Crystal record: PdTeSe4 (C2/m)

This crystal was built from PtTeSe4 (P-1) by replacing Pt by Pd.

Method
We optimised the atoms and lattice with plane-wave rVV10 in our DFT code, keeping the symmetry. We then ran TASK (VASP) on the result. For comparison we relaxed it with r2SCAN+rVV10 (our DFT code).

Computing times, on virtual CPUs of a shared Intel Xeon server
Method | k-points | One run
rVV10 (our DFT code) | 10×7×6 | 3.3 min on 2 CPUs
r2SCAN+rVV10 (our DFT code) | 10×7×6 | 3.8 min on 2 CPUs
TASK (VASP) | 10×7×6 | not given
PBEsol+DMFT (w2dynamics) | 10×10×6 | not given
One run is the wall time to compute the 6-atom cell from scratch, at fixed geometry with those k-points, plus any analysis of its bands, orbitals and charges, which differs between methods. DMFT's k-points and times are for primitive cells, which can have fewer atoms, and one run covers its bands and all the iterations of its loop.

TASK is a meta-GGA for band gaps, whose exchange depends strongly on the kinetic energy density, with LDA correlation. The density of states is a broadened average over interpolated bands, and can be 20% or more from the value at the Fermi level itself. The geometry comes from the rVV10 functional, which tends to make lattice constants too large, by up to about 3%.

Properties
Property | Method and value
Formation energy (eV/atom) | rVV10 gives −0.068, r2SCAN+rVV10 gives −0.105
Volume per atom (Å³) | rVV10 gives 25.21, r2SCAN+rVV10 gives 24.19
Bulk modulus (GPa) | r2SCAN+rVV10 gives 36
Density of states at E_F (states/eV per atom) | rVV10 gives 0.30, r2SCAN+rVV10 gives 0.25, TASK gives 0.20
Shear modulus (GPa) | r2SCAN+rVV10 gives 14
Highest phonon at Γ (cm⁻¹) | rVV10 gives 212, r2SCAN+rVV10 gives 235

It has no band gap in rVV10, and the states at the Fermi level are mainly Se p. Dynamical mean-field theory (PBEsol+DMFT in w2dynamics; U = 5.1 eV and J = 0.7 eV on Pd d; a static U of 3 eV on Se p and 2 eV on Te p) describes the paramagnet at 600 K. Such results depend on U and J, and some true Mott insulators stay metals. The paramagnet is a Fermi liquid. It has a mass enhancement of 1.0 and no large unscreened d moment.

Stability
At 0 K, rVV10 finds no imaginary vibration at the zone centre.

Structure
data_PdTeSe4
_symmetry_space_group_name_H-M 'C2/m'
_symmetry_Int_Tables_number 12
_cell_length_a 11.74
_cell_length_b 3.894
_cell_length_c 6.75
_cell_angle_alpha 90
_cell_angle_beta 101.43
_cell_angle_gamma 90
loop_
_atom_site_label
_atom_site_fract_x
_atom_site_fract_y
_atom_site_fract_z
Se1 0.1389 0 0.349
Se2 0.3727 0 0.0913
Te1 0 0.5 0.5
Pd1 0 0 0